Relaxed structures: Li3SbO4

Biaxial strain was applied to Li3SbO4 in the (001) plane. Positive strain is tensile. Indices refer to the conventional cell of the ordered crystal (I4/mmm). The atoms and the rest of the lattice relaxed, so that the only stress is the imposed one.

Li3SbO4 (I4/mmm), +0.8% biaxial strain in the (001) plane, relaxed in PBEsol (VASP):
{"group": "I4/mmm", "cell": {"a": 4.171, "c": 8.51}, "sites": [["Li", "2b", 0, 0, 0.5], ["Li", "4d", 0, 0.5, 0.25], ["O", "4c", 0, 0.5, 0], ["O", "4e", 0, 0, 0.2244], ["Sb", "2a", 0, 0, 0]]}

Li3SbO4 (I4/mmm), +1.6% biaxial strain in the (001) plane, relaxed in PBEsol (VASP):
{"group": "I4/mmm", "cell": {"a": 4.204, "c": 8.455}, "sites": [["Li", "2b", 0, 0, 0.5], ["Li", "4d", 0, 0.5, 0.25], ["O", "4c", 0, 0.5, 0], ["O", "4e", 0, 0, 0.2257], ["Sb", "2a", 0, 0, 0]]}

Li3SbO4 (I4/mmm), +2.4% biaxial strain in the (001) plane, relaxed in PBEsol (VASP):
{"group": "I4/mmm", "cell": {"a": 4.237, "c": 8.405}, "sites": [["Li", "2b", 0, 0, 0.5], ["Li", "4d", 0, 0.5, 0.25], ["O", "4c", 0, 0.5, 0], ["O", "4e", 0, 0, 0.2268], ["Sb", "2a", 0, 0, 0]]}

Li3SbO4 (I4/mmm), +2.4% biaxial strain in the (001) plane, other dimensions held, relaxed in PBEsol (VASP):
{"group": "I4/mmm", "cell": {"a": 4.237, "c": 8.572}, "sites": [["Li", "2b", 0, 0, 0.5], ["Li", "4d", 0, 0.5, 0.25], ["O", "4c", 0, 0.5, 0], ["O", "4e", 0, 0, 0.2228], ["Sb", "2a", 0, 0, 0]]}
